Relaxed structures: TaCu

The crystal structure of TaCu was changed from CsCl type to P4/mmm or CuPt type. The composition was held, and the atoms and the lattice relaxed within each structure's symmetry.

TaCu (Pm-3m), unstable to distortion according to a learned potential, relaxed in PBEsol (GPAW):
{"group": "Pm-3m", "cell": {"a": 3.087}, "sites": [["Cu", "1b", 0.5, 0.5, 0.5], ["Ta", "1a", 0, 0, 0]]}

TaCu (Pm-3m), unstable to distortion according to a learned potential, relaxed in vdW-DF3-opt1 (Quantum ESPRESSO):
{"group": "Pm-3m", "cell": {"a": 3.083}, "sites": [["Cu", "1b", 0.5, 0.5, 0.5], ["Ta", "1a", 0, 0, 0]]}

TaCu (Pm-3m), unstable to distortion according to a learned potential, relaxed in BLYP (Quantum ESPRESSO):
{"group": "Pm-3m", "cell": {"a": 3.156}, "sites": [["Cu", "1b", 0.5, 0.5, 0.5], ["Ta", "1a", 0, 0, 0]]}

TaCu (P4/mmm), relaxed in PBEsol (GPAW):
{"group": "P4/mmm", "cell": {"a": 2.767, "c": 3.817}, "sites": [["Cu", "1d", 0.5, 0.5, 0.5], ["Ta", "1a", 0, 0, 0]]}

TaCu (R-3m), relaxed in PBEsol (GPAW):
{"group": "R-3m", "cell": {"a": 2.764, "c": 13.705}, "sites": [["Cu", "3b", 0, 0, 0.5], ["Ta", "3a", 0, 0, 0]]}

TaCu (R-3m), relaxed in vdW-DF3-opt1 (Quantum ESPRESSO):
{"group": "R-3m", "cell": {"a": 2.761, "c": 13.666}, "sites": [["Cu", "3b", 0, 0, 0.5], ["Ta", "3a", 0, 0, 0]]}

TaCu (R-3m), relaxed in BLYP (Quantum ESPRESSO):
{"group": "R-3m", "cell": {"a": 2.832, "c": 14.078}, "sites": [["Cu", "3b", 0, 0, 0.5], ["Ta", "3a", 0, 0, 0]]}
